Relaxed structures: Co2As

In Co2As, one As atom in 9 (site 1 of 2) was replaced by Si or P. All runs used one cell of 27 atoms, in which the atoms and the lattice relaxed.

Co2As (P-62m), spin-polarized, relaxed in PBEsol (VASP):
{"group": "P-62m", "cell": {"a": 5.903, "c": 3.472}, "sites": [["As", "1b", 0, 0, 0.5], ["As", "2c", "1/3", "2/3", 0], ["Co", "3f", 0, 0.7442, 0], ["Co", "3g", 0, 0.4018, 0.5]]}

Co2As (started in P-62m), spin-polarized, relaxed in r2SCAN (VASP) (doubtful):
{"group": "P31m", "cell": {"a": 5.956, "c": 3.53}, "sites": [["As", "1a", 0, 0, 0.9998], ["As", "2b", "1/3", "2/3", 0.5005], ["Co", "3c", 0, 0.2538, 0.4999], ["Co", "3c", 0, 0.5959, 0.9999]]}

Si substituting for As (site 1 of 2) in Co2As (P-62m), 1 in 9, spin-polarized, relaxed in PBEsol (VASP):
{"group": "R3m", "cell": {"a": 10.202, "c": 10.384}, "sites": [["As", "3a", 0, 0, 0.333], ["As", "3a", 0, 0, 0.6673], ["As", "18c", 0.0003, 0.3334, 0.8333], ["Co", "9b", 0.0646, 0.5323, 0.3343], ["Co", "9b", 0.0658, 0.5329, 0.9995], ["Co", "9b", 0.0691, 0.5345, 0.6663], ["Co", "9b", 0.1684, 0.0842, 0.1642], ["Co", "9b", 0.1687, 0.0844, 0.8357], ["Co", "9b", 0.1705, 0.0853, 0.5001], ["Si", "3a", 0, 0, 0.9997]]}

P substituting for As (site 1 of 2) in Co2As (P-62m), 1 in 9, spin-polarized, relaxed in PBEsol (VASP):
{"group": "R3m", "cell": {"a": 10.202, "c": 10.315}, "sites": [["As", "3a", 0, 0, 0.3313], ["As", "3a", 0, 0, 0.6681], ["As", "18c", 0.0002, 0.333, 0.8334], ["Co", "9b", 0.065, 0.5325, 0.9995], ["Co", "9b", 0.0673, 0.5337, 0.3346], ["Co", "9b", 0.072, 0.536, 0.6661], ["Co", "9b", 0.1673, 0.0836, 0.8408], ["Co", "9b", 0.1677, 0.0839, 0.1599], ["Co", "9b", 0.1707, 0.0853, 0.4991], ["P", "3a", 0, 0, 0.0004]]}

P substituting for As (site 1 of 2) in Co2As (P-62m), 1 in 9, spin-polarized, relaxed in r2SCAN (VASP) (doubtful):
{"group": "R3m", "cell": {"a": 10.277, "c": 10.568}, "sites": [["As", "3a", 0, 0, 0.3269], ["As", "3a", 0, 0, 0.6719], ["As", "18c", 0.0021, 0.3349, 0.5007], ["Co", "9b", 0.0583, 0.5292, 0.9961], ["Co", "9b", 0.0662, 0.5331, 0.6671], ["Co", "9b", 0.0718, 0.5359, 0.3351], ["Co", "9b", 0.166, 0.083, 0.8457], ["Co", "9b", 0.1669, 0.0835, 0.4974], ["Co", "9b", 0.1673, 0.0837, 0.1576], ["P", "3a", 0, 0, 0.0004]]}
